Relaxed structures: Ba2Sc2O5

Hydrostatic pressure was applied to Ba2Sc2O5. The atoms and the lattice relaxed at each pressure.

Ba2Sc2O5 (P4/mmm), relaxed in LAK (VASP):
{"group": "P4/mmm", "cell": {"a": 4.184, "c": 8.337}, "sites": [["Ba", "1a", 0, 0, 0], ["Ba", "1b", 0, 0, 0.5], ["O", "1c", 0.5, 0.5, 0], ["O", "4i", 0, 0.5, 0.2793], ["Sc", "2h", 0.5, 0.5, 0.2389]]}

Ba2Sc2O5 (P4/mmm), at 3 GPa, relaxed in PBEsol (our DFT code):
{"group": "P4/mmm", "cell": {"a": 4.09, "c": 8.043}, "sites": [["Ba", "1a", 0, 0, 0], ["Ba", "1b", 0, 0, 0.5], ["O", "1c", 0.5, 0.5, 0], ["O", "4i", 0, 0.5, 0.2811], ["Sc", "2h", 0.5, 0.5, 0.2416]]}

Ba2Sc2O5 (P4/mmm), at 3 GPa, relaxed in LDA (VASP):
{"group": "P4/mmm", "cell": {"a": 4.062, "c": 7.967}, "sites": [["Ba", "1a", 0, 0, 0], ["Ba", "1b", 0, 0, 0.5], ["O", "1c", 0.5, 0.5, 0], ["O", "4i", 0, 0.5, 0.2814], ["Sc", "2h", 0.5, 0.5, 0.2424]]}

Ba2Sc2O5 (P4/mmm), at 3 GPa, relaxed in LAK (VASP):
{"group": "P4/mmm", "cell": {"a": 4.156, "c": 8.245}, "sites": [["Ba", "1a", 0, 0, 0], ["Ba", "1b", 0, 0, 0.5], ["O", "1c", 0.5, 0.5, 0], ["O", "4i", 0, 0.5, 0.2799], ["Sc", "2h", 0.5, 0.5, 0.24]]}

Ba2Sc2O5 (P4/mmm), at 6 GPa, relaxed in PBEsol (our DFT code):
{"group": "P4/mmm", "cell": {"a": 4.068, "c": 7.953}, "sites": [["Ba", "1a", 0, 0, 0], ["Ba", "1b", 0, 0, 0.5], ["O", "1c", 0.5, 0.5, 0], ["O", "4i", 0, 0.5, 0.2816], ["Sc", "2h", 0.5, 0.5, 0.2429]]}

Ba2Sc2O5 (P4/mmm), at 6 GPa, relaxed in LDA (VASP):
{"group": "P4/mmm", "cell": {"a": 4.042, "c": 7.879}, "sites": [["Ba", "1a", 0, 0, 0], ["Ba", "1b", 0, 0, 0.5], ["O", "1c", 0.5, 0.5, 0], ["O", "4i", 0, 0.5, 0.2819], ["Sc", "2h", 0.5, 0.5, 0.2438]]}

Ba2Sc2O5 (P4/mmm), at 6 GPa, relaxed in LAK (VASP):
{"group": "P4/mmm", "cell": {"a": 4.132, "c": 8.154}, "sites": [["Ba", "1a", 0, 0, 0], ["Ba", "1b", 0, 0, 0.5], ["O", "1c", 0.5, 0.5, 0], ["O", "4i", 0, 0.5, 0.2805], ["Sc", "2h", 0.5, 0.5, 0.2412]]}

Ba2Sc2O5 (P4/mmm), at 9 GPa, relaxed in PBEsol (our DFT code):
{"group": "P4/mmm", "cell": {"a": 4.047, "c": 7.868}, "sites": [["Ba", "1a", 0, 0, 0], ["Ba", "1b", 0, 0, 0.5], ["O", "1c", 0.5, 0.5, 0], ["O", "4i", 0, 0.5, 0.282], ["Sc", "2h", 0.5, 0.5, 0.2442]]}

Ba2Sc2O5 (P4/mmm), at 9 GPa, relaxed in LDA (VASP):
{"group": "P4/mmm", "cell": {"a": 4.024, "c": 7.795}, "sites": [["Ba", "1a", 0, 0, 0], ["Ba", "1b", 0, 0, 0.5], ["O", "1c", 0.5, 0.5, 0], ["O", "4i", 0, 0.5, 0.2822], ["Sc", "2h", 0.5, 0.5, 0.2452]]}

Ba2Sc2O5 (P4/mmm), at 9 GPa, relaxed in LAK (VASP):
{"group": "P4/mmm", "cell": {"a": 4.111, "c": 8.064}, "sites": [["Ba", "1a", 0, 0, 0], ["Ba", "1b", 0, 0, 0.5], ["O", "1c", 0.5, 0.5, 0], ["O", "4i", 0, 0.5, 0.281], ["Sc", "2h", 0.5, 0.5, 0.2425]]}
